Computed properties of Fe7Co4Mn3 (P4/mmm)

This crystal was derived from Fe7Co4Ni3 (P4/mmm; itself made from CoFe by substitution) by replacing Ni by Mn.

Our DFT code relaxed the cell in PBE, with our DFT code's soft PAW datasets, plane waves to 420 eV, Gaussian smearing of 0.1 eV.

Computing times, on virtual CPUs of a shared Intel Xeon (Granite Rapids) server
Method | k-points | One run
PBE (our DFT code) | 12×12×2 | 2.1 min on 8 CPUs
One run is the wall time to compute the 14-atom cell from scratch, at fixed geometry with those k-points, plus any analysis of its bands, orbitals and charges, which differs between methods.

The density of states is a broadened average over interpolated bands, and can be 20% or more from the value at the Fermi level itself. The formation energy's elemental references include antiferromagnetic fcc Mn. The spins were started parallel, and another order may lie lower.

Tetragonal, P4/mmm (No. 123), with a = 2.833 Å, c = 19.909 Å
Fe 2g (0, 0, 0.2866), 2g (0, 0, 0.1436), 1a (0, 0, 0), 2g (0, 0, 0.4287)
Co 2h (1/2, 1/2, 0.2153), 2h (1/2, 1/2, 0.0719)
Mn 2h (1/2, 1/2, 0.3607), 1d (1/2, 1/2, 1/2)

Property | PBE
Formation energy (eV/atom) | 0.014
Spin moment per atom (μB) | 2.03
Volume per atom (Å³) | 11.41
Density of states within 0.4 eV of E_F (states/eV per atom) | 0.99

It has no band gap in PBE, and the states at the Fermi level are mainly Fe d and Mn d. Local-orbital PBE in the program CP2K has no result, as it didn't converge within the allowed steps. r2SCAN in our DFT code has no result, as it didn't converge within the allowed steps.